Relaxed structures: WMoS4

A uniaxial stress strained a sheet of WMoS4 in its plane, at right angles to a shortest lattice vector. Positive strain is tensile. The atoms and the rest of the lattice relaxed, so that the only stress is the imposed one.

A sheet of WMoS4, +6% uniaxial strain in its plane, at right angles to a shortest lattice vector, relaxed in PBEsol (VASP):
6
Lattice="0 3.1085 0 -5.7721 0 0 0 0 16.1348" pbc="T T F"
S -3.852 0 6.532
S -0.972 1.554 6.532
Mo -5.767 0 8.067
W -2.865 1.554 8.067
S -3.852 0 9.602
S -0.972 1.554 9.603

A sheet of WMoS4, +6% uniaxial strain in its plane, at right angles to a shortest lattice vector, other dimensions held, relaxed in PBEsol (VASP):
6
Lattice="0 3.1437 0 -5.7721 0 0 0 0 16.1348" pbc="T T F"
S -3.85 0 6.538
S -0.971 1.572 6.537
Mo -5.769 0 8.067
W -2.867 1.572 8.067
S -3.85 0 9.597
S -0.971 1.572 9.597
